Relaxed structures from a DFT study of F on O's site in La2O3 (P-3m1)

They can include metastable forms and reference structures, such as a clean host or a free molecule. Learned potentials proposed many of the starting structures, and made any amorphous part.

A periodic cell (FLa24O35, charge +1), relaxed in r2SCAN:
60
Lattice="7.8705 0 -6.1266 -3.9353 6.8161 -6.1266 3.9353 6.8161 6.1266" pbc="T T T"
O 1.939 5.677 -8.305
O 5.927 5.654 -8.303
O 3.952 9.118 -8.307
La 3.922 4.573 -7.649
La 5.895 7.929 -7.644
La 2.004 7.953 -7.643
O 3.94 6.815 -6.176
O 5.923 3.405 -6.117
O -0.01 6.811 -6.12
O 1.972 10.216 -6.128
O 5.908 10.234 -6.132
La 3.97 2.271 -4.649
La 7.886 2.349 -4.594
La -1.905 5.63 -4.591
La 1.986 5.661 -4.618
La 5.919 5.701 -4.615
La -0.006 9.055 -4.644
La 3.914 9.082 -4.62
La 7.858 9.116 -4.649
La 5.834 12.47 -4.59
O 5.956 1.119 -3.995
O 3.958 4.546 -3.967
O -2.004 7.916 -3.995
O 1.968 7.932 -3.963
O 5.897 7.966 -3.963
O 7.863 11.412 -3.997
O 0.022 4.514 -3.932
O 7.894 4.575 -3.934
O 3.904 11.357 -3.94
O 3.976 2.272 -2.196
O 1.986 5.664 -2.164
O 5.913 5.697 -2.162
O -0.012 9.057 -2.193
O 3.921 9.084 -2.167
O 7.855 9.12 -2.191
O 0.014 2.222 -2.132
O 9.882 5.716 -2.13
O 1.921 12.513 -2.133
La 2.044 1.164 -1.54
La 0.025 4.518 -1.477
La 3.964 4.545 -1.511
La 7.886 4.57 -1.482
La 1.961 7.928 -1.509
La 5.892 7.97 -1.508
La 9.783 8.002 -1.533
La -0.008 11.282 -1.535
La 3.909 11.356 -1.485
F 0.002 0.002 0.002
O 1.976 3.388 -0.008
O 0.008 6.818 0.003
O 3.936 6.817 0.048
O 7.886 6.823 -0.004
O 1.963 10.228 -0.007
O 5.896 10.229 -0.005
La 1.986 5.707 1.518
La 5.878 5.679 1.519
La 3.956 9.062 1.517
O 3.927 4.512 2.176
O 1.951 7.977 2.18
O 5.938 7.955 2.174

A periodic cell (FLa24O35, charge -1), relaxed in r2SCAN:
60
Lattice="7.8705 0 -6.1266 -3.9353 6.8161 -6.1266 3.9353 6.8161 6.1266" pbc="T T T"
O 1.939 5.652 -8.343
O 5.918 5.667 -8.32
O 3.829 9.033 -8.257
La 3.933 4.579 -7.662
La 5.912 8.034 -7.726
La 1.949 7.913 -7.62
O 5.829 3.472 -6.176
O -0.001 6.731 -6.159
O 5.906 10.22 -6.15
O 1.973 3.407 -6.127
F -3.93 6.814 -6.128
O 3.862 6.78 -6.133
O 1.974 10.225 -6.128
La 7.87 9.079 -4.67
La 3.972 2.284 -4.623
La -1.894 5.575 -4.616
La 1.983 5.662 -4.603
La 5.866 5.736 -4.646
La -0.074 9.122 -4.573
La 3.876 9.083 -4.649
La 5.852 12.49 -4.616
La 7.99 2.382 -4.518
O -1.996 7.794 -4.06
O 5.948 1.129 -4.011
O 7.753 4.629 -3.976
O 1.963 7.917 -3.964
O 5.877 7.987 -3.992
O 3.929 11.359 -3.972
O 7.862 11.39 -4.037
O 0.036 4.496 -3.899
O 3.946 4.547 -3.925
O 3.952 2.273 -2.156
O 5.918 5.714 -2.165
O 0.126 9.001 -2.154
O 3.933 9.086 -2.202
O 7.843 9.135 -2.229
O 0.017 2.24 -2.09
O 2.002 5.645 -2.136
O 9.876 5.836 -2.068
O 1.93 12.501 -2.118
La 7.954 4.507 -1.558
La -0.112 11.248 -1.611
La 2.03 1.141 -1.511
La 4.004 4.549 -1.479
La 0.009 4.554 -1.456
La 2.014 7.896 -1.482
La 5.896 7.969 -1.524
La 9.772 8.054 -1.51
La 3.907 11.348 -1.505
O 1.972 3.411 0.023
O 0.004 6.817 -0.002
O 4.016 6.852 0.005
O 7.878 6.897 0.031
O 2.047 10.16 0.048
La 5.929 5.716 1.49
La 3.947 9.052 1.534
La 1.966 5.597 1.598
O 4.048 4.597 2.128
O 1.961 7.965 2.192
O 5.939 7.978 2.215

A periodic cell (FLa24O35, atomic moments summing to 0.5 μB), relaxed in r2SCAN:
60
Lattice="7.8705 0 -6.1266 -3.9353 6.8161 -6.1266 3.9353 6.8161 6.1266" pbc="T T T"
O 1.943 5.669 -8.313
O 5.928 5.67 -8.302
O 3.874 9.08 -8.279
La 5.895 7.993 -7.686
La 3.934 4.586 -7.645
La 1.976 7.941 -7.623
O 3.917 6.813 -6.163
O 1.964 3.416 -6.126
O 5.901 3.437 -6.135
O -0.01 6.785 -6.131
O 1.981 10.225 -6.127
O 5.91 10.237 -6.12
La 7.866 9.105 -4.655
La 3.983 2.285 -4.636
La -1.897 5.599 -4.599
La 1.985 5.666 -4.61
La 5.893 5.728 -4.633
La -0.051 9.087 -4.599
La 3.903 9.089 -4.629
La 5.847 12.48 -4.596
La 7.946 2.383 -4.542
O 5.96 1.127 -4.004
O 3.954 4.551 -3.951
O 7.814 4.625 -3.952
O -2.009 7.838 -4.02
O 1.967 7.931 -3.969
O 5.894 7.982 -3.967
O 7.865 11.406 -3.997
O 0.034 4.505 -3.918
O 3.919 11.363 -3.946
O 3.968 2.277 -2.184
O 1.998 5.657 -2.157
O 5.917 5.709 -2.155
O 0.071 9.011 -2.172
O 3.932 9.086 -2.176
O 7.852 9.134 -2.197
O 0.025 2.233 -2.117
O 9.894 5.799 -2.106
O 1.927 12.511 -2.125
La -0.06 11.257 -1.583
La 2.044 1.159 -1.524
La 0.023 4.539 -1.468
La 3.984 4.548 -1.495
La 7.934 4.547 -1.527
La 1.994 7.911 -1.492
La 5.899 7.973 -1.514
La 9.785 8.037 -1.523
La 3.911 11.351 -1.491
O 1.979 3.404 -0.009
O 0.017 6.822 0.008
O 3.962 6.828 0.045
O 7.899 6.857 0.006
O 1.991 10.206 0.013
F 0.007 13.619 0.001
La 5.913 5.704 1.501
La 3.955 9.057 1.524
La 1.988 5.654 1.564
O 4.016 4.559 2.152
O 1.958 7.977 2.185
O 5.948 7.973 2.189

A periodic cell (FLa24O35, charge +1), relaxed in r2SCAN:
60
Lattice="7.8705 0 -6.1266 -3.9353 6.8161 -6.1266 3.9353 6.8161 6.1266" pbc="T T T"
O 1.948 5.681 -8.282
O 5.899 5.658 -8.312
F 3.936 9.09 -8.288
La 3.922 4.559 -7.627
La 1.874 7.919 -7.573
La 5.978 7.886 -7.57
O 7.812 6.789 -6.176
O 0.009 6.875 -6.17
O 3.943 6.873 -6.188
O 2.02 10.188 -6.186
O 5.849 10.202 -6.186
O 7.871 0.065 -6.114
O 1.991 3.413 -6.125
O 5.958 3.378 -6.112
La 7.872 2.267 -4.736
La 3.96 2.284 -4.618
La -1.994 5.696 -4.621
La 1.981 5.668 -4.615
La 5.936 5.664 -4.596
La -0.03 9.064 -4.595
La 3.935 9.088 -4.617
La 7.871 9.103 -4.618
La 5.898 12.535 -4.597
O -0.004 4.563 -3.998
O 3.958 4.553 -3.965
O 1.961 7.944 -3.959
O 5.913 7.948 -3.958
O 3.934 11.369 -3.957
O 7.849 11.375 -3.967
O 5.933 1.162 -3.892
O 7.877 4.502 -3.893
O -2.003 7.964 -3.893
O 0 2.272 -2.222
O 3.919 2.286 -2.179
O 1.981 5.667 -2.177
O 5.912 5.697 -2.154
O 9.858 5.688 -2.182
O 0.01 9.067 -2.156
O 3.935 9.088 -2.16
O 7.874 9.108 -2.177
O 1.947 12.49 -2.176
La 1.961 1.134 -1.541
La 0.004 4.539 -1.543
La 3.955 4.55 -1.502
La 1.985 7.939 -1.501
La 5.904 7.973 -1.503
La 9.841 7.959 -1.542
La -0.01 11.336 -1.502
La 3.918 11.352 -1.503
La 7.889 4.641 -1.443
O 1.91 3.378 0.014
O 3.924 6.791 0.003
O 7.92 6.78 -0.047
O 1.949 10.243 -0.003
La 1.965 5.648 1.508
La 5.894 5.672 1.51
La 3.931 9.088 1.475
O 1.948 7.938 2.13
O 5.92 7.945 2.13
O 3.935 4.518 2.159

A periodic cell (FLa24O35, charge -1), relaxed in r2SCAN:
60
Lattice="7.8705 0 -6.1266 -3.9353 6.8161 -6.1266 3.9353 6.8161 6.1266" pbc="T T T"
O 1.851 5.606 -8.266
O 6.014 5.586 -8.297
F 3.922 9.214 -8.261
La 3.933 4.645 -7.713
La 5.883 7.843 -7.671
La 1.959 7.86 -7.66
O 0.049 6.868 -6.195
O 3.951 6.852 -6.158
O 5.846 10.173 -6.192
O 7.862 0.08 -6.109
O 5.972 3.364 -6.118
O 7.84 6.735 -6.14
La 7.864 2.159 -4.652
La 3.913 2.317 -4.656
La 7.873 9.032 -4.655
La 5.953 5.644 -4.629
La -2.062 5.74 -4.564
La 1.959 5.671 -4.647
La 0.041 9.092 -4.636
La 3.958 9.099 -4.642
La 5.993 12.569 -4.539
O -0.007 4.55 -4.005
O 3.95 4.565 -3.988
O 1.99 7.94 -3.977
O 5.918 7.924 -3.97
O -1.851 8.023 -3.965
O 7.872 11.232 -4.036
O 3.937 11.38 -3.974
O 5.787 1.217 -3.946
O 7.9 4.499 -3.883
O 0.024 2.255 -2.214
O 3.931 2.297 -2.184
O 1.996 5.668 -2.201
O 5.917 5.698 -2.18
O 9.877 5.701 -2.157
O 0.016 9.053 -2.155
O 3.942 9.064 -2.192
O 7.877 9.106 -2.191
O 1.932 12.492 -2.15
La 1.997 1.139 -1.522
La 0.052 4.502 -1.517
La 3.965 4.549 -1.522
La 1.987 7.94 -1.525
La 5.92 7.975 -1.523
La 9.847 7.989 -1.529
La -0.004 11.303 -1.482
La 3.882 11.325 -1.493
La 7.903 4.696 -1.417
O 7.886 6.83 -0.087
O 1.963 10.162 -0.056
O 1.992 3.388 -0.018
O 5.969 3.437 -0.024
O 3.948 6.79 -0.008
O 5.852 10.204 0.012
La 1.966 5.638 1.519
La 5.902 5.673 1.524
La 3.942 9.091 1.488
O 1.972 7.919 2.143
O 3.944 4.539 2.186
O 5.918 7.937 2.153

A periodic cell (FLa24O35, atomic moments summing to 0.5 μB), relaxed in r2SCAN:
60
Lattice="7.8705 0 -6.1266 -3.9353 6.8161 -6.1266 3.9353 6.8161 6.1266" pbc="T T T"
O 5.838 5.6 -8.289
O 1.925 5.683 -8.263
F 3.946 9.092 -8.277
La 3.886 4.542 -7.617
La 6.015 7.842 -7.618
La 1.889 7.922 -7.565
O 7.831 6.763 -6.161
O -0.001 6.885 -6.15
O 3.935 6.864 -6.188
O 2.064 10.211 -6.218
O 7.837 0.084 -6.137
O 5.905 3.368 -6.094
O 5.855 10.262 -6.149
La 7.843 2.287 -4.756
La 3.951 2.293 -4.607
La -1.94 5.708 -4.574
La 1.942 5.705 -4.574
La 5.924 5.671 -4.607
La 3.967 9.107 -4.632
La 7.883 9.12 -4.631
La 5.897 12.533 -4.58
La -0.045 9.005 -4.539
O 0.013 4.473 -4.028
O 3.953 4.553 -3.97
O 2.029 7.997 -3.979
O 5.927 7.954 -3.981
O 7.848 11.385 -3.975
O 5.926 1.167 -3.876
O 7.869 4.506 -3.904
O -2.093 7.998 -3.889
O 3.928 11.378 -3.939
O -0.009 2.271 -2.22
O 3.925 2.28 -2.168
O 2.056 5.631 -2.16
O 5.923 5.702 -2.171
O 9.857 5.695 -2.203
O 3.936 9.082 -2.152
O 7.875 9.1 -2.201
O 1.951 12.509 -2.162
O -0.003 9.148 -2.114
La 0.018 4.58 -1.588
La 9.838 7.962 -1.559
La 1.954 1.154 -1.535
La 3.987 4.537 -1.491
La 7.896 4.642 -1.46
La 1.94 7.916 -1.549
La 5.907 7.975 -1.523
La 3.898 11.338 -1.494
La -0.002 11.375 -1.488
O 1.906 3.374 0.013
O 3.96 6.767 0.017
O 7.929 6.78 -0.05
O 1.954 10.244 -0.003
O 5.931 10.183 -0.033
La 1.97 5.635 1.495
La 5.883 5.668 1.527
La 3.93 9.05 1.465
O 1.946 7.928 2.112
O 5.925 7.937 2.143
O 3.942 4.507 2.157

A periodic cell (FLa48O71, charge +1), relaxed in r2SCAN:
120
Lattice="-11.8058 -6.8161 0 0 -13.6322 0 -7.8705 0 12.2532" pbc="T T T"
O -9.84 -17.05 0.001
O -7.87 -13.632 0.004
O -3.925 -13.629 0.002
O -9.844 -10.219 0.001
O -5.903 -10.225 0
O -1.96 -10.23 0.002
O -7.881 -6.819 0
O 0 -6.816 0.001
O -5.904 -3.409 0.001
F -0.001 0.001 0.001
La -11.804 -18.094 1.539
La -5.925 -14.774 1.514
La -9.832 -14.746 1.514
La -7.855 -11.375 1.514
La -3.923 -11.363 1.51
La -11.808 -11.349 1.509
La -9.769 -7.994 1.538
La -5.885 -7.961 1.509
La -1.969 -7.932 1.511
La -7.881 -4.553 1.508
La -3.953 -4.555 1.51
La -2.04 -1.175 1.539
O -1.925 -12.518 2.126
O -11.808 -9.041 2.125
O -9.879 -5.706 2.126
O -11.803 -15.877 2.18
O -7.883 -15.912 2.168
O -9.839 -12.482 2.169
O -5.89 -12.502 2.168
O -7.85 -9.103 2.18
O -3.923 -9.09 2.166
O -5.912 -5.69 2.165
O -1.973 -5.667 2.165
O -3.96 -2.283 2.179
O -11.804 -18.15 3.95
O -3.911 -11.369 3.949
O -11.811 -11.336 3.948
O -13.797 -7.963 3.949
O -9.819 -7.966 3.949
O -7.89 -4.56 3.948
O -13.771 -14.756 3.957
O -9.833 -14.753 3.963
O -5.918 -14.77 3.962
O -7.861 -11.371 3.963
O -5.893 -7.96 3.957
O -3.948 -4.548 3.957
La -13.759 -19.318 4.608
La -11.801 -15.88 4.638
La -7.881 -15.913 4.618
La -13.783 -12.487 4.615
La -9.841 -12.482 4.619
La -5.889 -12.5 4.619
La -11.809 -9.074 4.607
La -7.853 -9.103 4.638
La -3.922 -9.087 4.615
La -9.851 -5.688 4.607
La -5.908 -5.692 4.614
La -3.959 -2.281 4.638
O -13.762 -17.035 6.13
O -9.838 -17.039 6.127
O -11.805 -13.621 6.126
O -13.782 -10.218 6.129
O -9.838 -10.224 6.127
O -5.894 -10.229 6.126
O -11.805 -6.816 6.089
O -7.871 -6.827 6.128
O -3.935 -6.816 6.127
O -5.914 -3.413 6.124
O -3.935 -0.001 6.127
O -7.871 -13.632 6.165
La -15.717 -18.168 7.617
La -13.768 -14.756 7.641
La -9.826 -14.758 7.648
La -15.754 -11.362 7.638
La -7.867 -11.374 7.647
La -11.824 -11.345 7.617
La -9.834 -7.966 7.635
La -5.894 -7.961 7.64
La -13.786 -7.949 7.635
La -7.875 -4.568 7.615
La -11.795 -4.534 7.636
La -5.918 -1.129 7.647
O -15.729 -15.9 8.298
O -11.786 -15.888 8.309
O -13.783 -12.488 8.297
O -9.858 -12.481 8.306
O -5.879 -12.485 8.305
O -15.765 -9.08 8.304
O -11.815 -9.076 8.291
O -7.865 -9.112 8.306
O -13.758 -5.679 8.291
O -9.844 -5.694 8.291
O -5.906 -5.692 8.296
O -7.873 -2.297 8.305
O -15.716 -18.166 10.074
O -17.704 -14.781 10.09
O -13.764 -14.759 10.09
O -9.798 -14.743 10.13
O -15.754 -11.36 10.088
O -7.869 -11.407 10.129
O -11.827 -11.344 10.075
O -9.837 -7.967 10.086
O -17.751 -7.93 10.129
O -13.786 -7.947 10.086
O -7.873 -4.571 10.073
O -11.794 -4.537 10.086
La -17.637 -19.273 10.716
La -15.723 -15.893 10.745
La -17.708 -12.517 10.744
La -13.791 -12.488 10.744
La -9.908 -12.454 10.716
La -15.753 -9.087 10.742
La -11.822 -9.072 10.74
La -7.868 -9.099 10.746
La -13.752 -5.675 10.74
La -9.844 -5.702 10.74
La -7.873 -2.355 10.716
La -11.796 -15.899 10.75
O -11.806 -6.816 12.25
O -9.835 -3.402 12.251

A periodic cell (FLa24O35, charge +1), relaxed in HSE06:
60
Lattice="7.8705 0 -6.1266 -3.9353 6.8161 -6.1266 3.9353 6.8161 6.1266" pbc="T T T"
O 1.937 5.675 -8.3
O 5.928 5.653 -8.297
O 3.951 9.121 -8.3
La 3.922 4.575 -7.653
La 5.889 7.926 -7.652
La 2.005 7.952 -7.651
O 3.938 6.816 -6.174
O 1.965 3.41 -6.129
O 5.928 3.4 -6.12
O -0.012 6.807 -6.121
O 1.972 10.219 -6.129
O 5.907 10.238 -6.129
La 3.977 2.278 -4.636
La 7.888 2.356 -4.572
La -1.897 5.628 -4.57
La 1.986 5.658 -4.607
La 5.919 5.701 -4.606
La -0.006 9.053 -4.636
La 3.911 9.083 -4.607
La 7.85 9.112 -4.636
La 5.828 12.465 -4.571
O 5.96 1.118 -3.995
O 3.961 4.548 -3.966
O -2.004 7.915 -3.994
O 1.966 7.928 -3.964
O 5.891 7.966 -3.964
O 7.863 11.413 -3.995
O 0.024 4.508 -3.933
O 7.897 4.58 -3.933
O 3.898 11.358 -3.936
O 3.981 2.272 -2.196
O 1.987 5.663 -2.164
O 5.913 5.701 -2.162
O -0.016 9.051 -2.195
O 3.918 9.082 -2.165
O 7.854 9.125 -2.192
O 0.016 2.218 -2.134
O 9.885 5.717 -2.133
O 1.92 12.513 -2.135
La 2.051 1.167 -1.557
La 9.777 8.005 -1.558
La -0.008 11.273 -1.557
La 0.029 4.517 -1.492
La 3.965 4.546 -1.522
La 7.886 4.577 -1.492
La 1.961 7.927 -1.521
La 5.892 7.974 -1.521
La 3.906 11.35 -1.491
F 0.003 0.001 0.001
O 1.974 3.386 -0.008
O 0.007 6.816 0
O 3.938 6.818 0.045
O 7.891 6.828 -0.003
O 1.955 10.23 -0.004
La 1.99 5.709 1.524
La 5.874 5.682 1.524
La 3.956 9.058 1.524
O 3.928 4.511 2.17
O 1.95 7.978 2.172
O 5.942 7.958 2.17

A periodic cell (FLa24O35, net moment 1 μB), relaxed in HSE06:
60
Lattice="7.8705 0 -6.1266 -3.9353 6.8161 -6.1266 3.9353 6.8161 6.1266" pbc="T T T"
O 1.941 5.669 -8.312
O 5.928 5.667 -8.298
O 3.875 9.079 -8.275
La 3.932 4.586 -7.66
La 5.897 7.988 -7.697
La 1.977 7.937 -7.631
O 3.915 6.807 -6.158
O 1.967 3.415 -6.125
O 5.895 3.436 -6.143
O -0.009 6.782 -6.134
O 1.98 10.225 -6.128
O 5.91 10.237 -6.131
La 3.985 2.286 -4.624
La -1.892 5.6 -4.584
La 1.986 5.662 -4.595
La 5.893 5.726 -4.623
La -0.044 9.089 -4.593
La 3.898 9.09 -4.62
La 7.864 9.097 -4.648
La 5.844 12.48 -4.582
La 7.943 2.385 -4.529
O 5.96 1.128 -4.003
O -2.007 7.844 -4.023
O 1.967 7.927 -3.969
O 5.889 7.982 -3.972
O 7.865 11.403 -4.004
O 0.034 4.504 -3.914
O 3.958 4.55 -3.949
O 7.817 4.626 -3.949
O 3.918 11.362 -3.944
O 3.971 2.276 -2.181
O 1.998 5.657 -2.152
O 5.919 5.714 -2.154
O 0.069 9.013 -2.173
O 3.929 9.089 -2.176
O 7.851 9.136 -2.204
O 0.024 2.233 -2.114
O 9.893 5.797 -2.104
O 1.929 12.513 -2.124
La -0.055 11.259 -1.596
La 2.046 1.159 -1.542
La 0.024 4.539 -1.475
La 3.987 4.548 -1.504
La 7.931 4.55 -1.53
La 1.994 7.913 -1.499
La 5.9 7.978 -1.528
La 9.778 8.04 -1.538
La 3.906 11.351 -1.498
O 1.979 3.401 0.003
O 0.015 6.819 0.006
O 3.968 6.834 0.036
O 7.897 6.862 0.012
O 1.994 10.206 0.023
F 0.007 13.625 0.001
La 5.912 5.703 1.51
La 3.956 9.055 1.536
La 1.991 5.656 1.572
O 4.014 4.56 2.149
O 1.959 7.975 2.18
O 5.947 7.972 2.187

A periodic cell (FLa24O35, charge -1), relaxed in HSE06:
60
Lattice="7.8705 0 -6.1266 -3.9353 6.8161 -6.1266 3.9353 6.8161 6.1266" pbc="T T T"
O 1.938 5.652 -8.341
O 5.917 5.666 -8.316
O 3.827 9.027 -8.25
La 3.933 4.583 -7.674
La 5.911 8.037 -7.732
La 1.946 7.91 -7.623
O 5.821 3.47 -6.186
O -0.002 6.723 -6.162
O 5.905 10.222 -6.155
O 1.974 3.407 -6.127
F -3.931 6.815 -6.127
O 3.854 6.771 -6.127
O 1.973 10.225 -6.128
La 7.868 9.072 -4.667
La 3.977 2.287 -4.615
La -1.886 5.569 -4.6
La 1.981 5.662 -4.587
La 5.861 5.732 -4.643
La -0.077 9.126 -4.563
La 3.876 9.084 -4.638
La 5.848 12.487 -4.602
La 7.99 2.384 -4.504
O -1.996 7.792 -4.065
O 5.944 1.125 -4.008
O 7.752 4.632 -3.979
O 1.963 7.916 -3.962
O 5.877 7.984 -3.997
O 3.926 11.361 -3.969
O 7.861 11.388 -4.04
O 0.039 4.491 -3.893
O 3.945 4.543 -3.925
O 3.953 2.27 -2.158
O 5.916 5.715 -2.166
O 3.933 9.088 -2.202
O 7.84 9.139 -2.236
O 0.017 2.242 -2.087
O 2.002 5.647 -2.131
O 9.876 5.84 -2.064
O 0.127 8.999 -2.149
O 1.935 12.506 -2.121
La 7.956 4.505 -1.565
La -0.11 11.247 -1.624
La 2.031 1.143 -1.526
La 4.003 4.547 -1.49
La 0.01 4.558 -1.462
La 2.018 7.899 -1.485
La 5.897 7.97 -1.54
La 9.765 8.062 -1.529
La 3.902 11.345 -1.513
O 1.973 3.409 0.027
O 0.004 6.815 -0.001
O 4.025 6.86 -0.002
O 7.88 6.909 0.033
O 2.056 10.161 0.058
La 5.933 5.722 1.495
La 3.947 9.047 1.546
La 1.969 5.593 1.604
O 4.053 4.604 2.122
O 1.962 7.964 2.187
O 5.942 7.98 2.213

A periodic cell (FLa24O35, charge +1), relaxed in DD-RSH-CAM:
60
Lattice="7.8705 0 -6.1266 -3.9353 6.8161 -6.1266 3.9353 6.8161 6.1266" pbc="T T T"
O 1.937 5.675 -8.302
O 5.928 5.653 -8.299
O 3.951 9.121 -8.302
La 3.922 4.576 -7.658
La 5.889 7.926 -7.657
La 2.006 7.952 -7.656
O 3.937 6.816 -6.175
O 1.965 3.411 -6.129
O 5.929 3.398 -6.12
O -0.014 6.807 -6.121
O 1.972 10.219 -6.129
O 5.908 10.24 -6.129
La 3.977 2.278 -4.632
La 7.888 2.357 -4.567
La -1.897 5.627 -4.565
La 1.986 5.657 -4.602
La 5.919 5.702 -4.601
La -0.006 9.052 -4.632
La 3.911 9.083 -4.601
La 7.85 9.113 -4.632
La 5.828 12.466 -4.566
O 5.96 1.118 -3.993
O 3.961 4.548 -3.965
O -2.005 7.915 -3.992
O 1.965 7.928 -3.963
O 5.891 7.966 -3.963
O 7.862 11.413 -3.994
O 0.023 4.508 -3.931
O 7.897 4.579 -3.931
O 3.899 11.359 -3.934
O 3.98 2.272 -2.198
O 1.987 5.662 -2.165
O 5.913 5.701 -2.164
O -0.016 9.052 -2.197
O 3.917 9.082 -2.166
O 7.854 9.125 -2.193
O 0.016 2.217 -2.135
O 9.885 5.717 -2.134
O 1.92 12.513 -2.136
La 2.051 1.167 -1.562
La 9.776 8.005 -1.563
La -0.008 11.273 -1.562
La 0.029 4.516 -1.496
La 3.965 4.546 -1.527
La 7.887 4.578 -1.497
La 1.96 7.926 -1.526
La 5.892 7.974 -1.526
La 3.905 11.35 -1.496
F 0.003 0.001 0.001
O 1.973 3.385 -0.008
O 0.007 6.816 0
O 3.938 6.817 0.046
O 7.893 6.828 -0.003
O 1.955 10.231 -0.004
La 1.99 5.71 1.529
La 5.874 5.682 1.53
La 3.956 9.058 1.529
O 3.928 4.512 2.172
O 1.95 7.978 2.173
O 5.942 7.958 2.172

A periodic cell (FLa24O35, net moment 1 μB), relaxed in DD-RSH-CAM:
60
Lattice="7.8705 0 -6.1266 -3.9353 6.8161 -6.1266 3.9353 6.8161 6.1266" pbc="T T T"
O 1.941 5.669 -8.314
O 5.928 5.666 -8.301
O 3.873 9.078 -8.274
La 3.932 4.586 -7.666
La 5.897 7.989 -7.703
La 1.976 7.936 -7.636
O 3.913 6.806 -6.158
O 1.967 3.416 -6.125
O 5.893 3.436 -6.144
O -0.011 6.78 -6.134
O 1.98 10.225 -6.128
O 5.911 10.238 -6.132
La 3.986 2.286 -4.619
La -1.892 5.599 -4.579
La 1.986 5.662 -4.589
La 5.893 5.726 -4.618
La -0.045 9.089 -4.588
La 3.897 9.09 -4.614
La 7.864 9.097 -4.644
La 5.844 12.481 -4.577
La 7.944 2.385 -4.523
O 5.96 1.127 -4
O -2.007 7.842 -4.024
O 1.967 7.926 -3.966
O 5.889 7.982 -3.971
O 7.865 11.403 -4.003
O 0.033 4.504 -3.911
O 3.958 4.55 -3.947
O 7.816 4.626 -3.949
O 3.919 11.363 -3.943
O 3.97 2.275 -2.182
O 1.998 5.656 -2.152
O 5.918 5.714 -2.156
O 0.071 9.014 -2.173
O 3.929 9.089 -2.178
O 7.852 9.136 -2.207
O 0.024 2.233 -2.115
O 9.893 5.799 -2.103
O 1.93 12.513 -2.127
La -0.055 11.259 -1.601
La 2.046 1.158 -1.547
La 0.024 4.539 -1.479
La 3.988 4.548 -1.51
La 7.932 4.55 -1.535
La 1.994 7.912 -1.504
La 5.9 7.979 -1.534
La 9.778 8.04 -1.544
La 3.905 11.351 -1.502
O 1.978 3.4 0.004
O 0.015 6.819 0.006
O 3.97 6.835 0.036
O 7.899 6.863 0.012
O 1.995 10.206 0.024
F 0.007 13.625 0.001
La 5.912 5.704 1.515
La 3.957 9.055 1.541
La 1.991 5.655 1.578
O 4.016 4.562 2.148
O 1.96 7.976 2.182
O 5.948 7.972 2.189

A periodic cell (FLa24O35, charge -1), relaxed in DD-RSH-CAM:
60
Lattice="7.8705 0 -6.1266 -3.9353 6.8161 -6.1266 3.9353 6.8161 6.1266" pbc="T T T"
O 1.937 5.652 -8.343
O 5.917 5.664 -8.319
O 3.825 9.025 -8.249
La 3.933 4.583 -7.679
La 5.912 8.038 -7.737
La 1.946 7.909 -7.627
O 5.817 3.471 -6.187
O -0.003 6.718 -6.163
O 5.907 10.223 -6.157
O 1.974 3.407 -6.127
F -3.931 6.815 -6.127
O 3.85 6.769 -6.126
O 1.973 10.225 -6.128
La 7.869 9.072 -4.663
La 3.977 2.287 -4.61
La -1.885 5.569 -4.595
La 1.981 5.662 -4.582
La 5.86 5.731 -4.638
La -0.078 9.127 -4.559
La 3.874 9.084 -4.633
La 5.849 12.488 -4.597
La 7.991 2.383 -4.499
O -1.996 7.79 -4.066
O 5.942 1.124 -4.004
O 7.75 4.631 -3.981
O 1.964 7.915 -3.959
O 5.876 7.984 -3.996
O 3.927 11.362 -3.969
O 7.862 11.388 -4.04
O 0.038 4.492 -3.89
O 3.945 4.543 -3.923
O 3.952 2.269 -2.159
O 5.914 5.716 -2.17
O 3.934 9.088 -2.204
O 7.841 9.139 -2.239
O 0.017 2.242 -2.088
O 2.002 5.647 -2.132
O 9.876 5.842 -2.063
O 0.129 9 -2.148
O 1.938 12.507 -2.125
La 7.957 4.504 -1.57
La -0.111 11.248 -1.629
La 2.031 1.142 -1.531
La 4.005 4.547 -1.495
La 0.01 4.559 -1.466
La 2.019 7.9 -1.49
La 5.897 7.97 -1.546
La 9.764 8.062 -1.534
La 3.902 11.344 -1.518
O 1.971 3.408 0.029
O 0.004 6.815 -0.001
O 4.029 6.862 -0.003
O 7.881 6.913 0.034
O 2.06 10.16 0.06
La 5.933 5.723 1.5
La 1.968 5.592 1.609
La 3.947 9.047 1.551
O 4.054 4.606 2.121
O 1.962 7.966 2.191
O 5.942 7.98 2.215
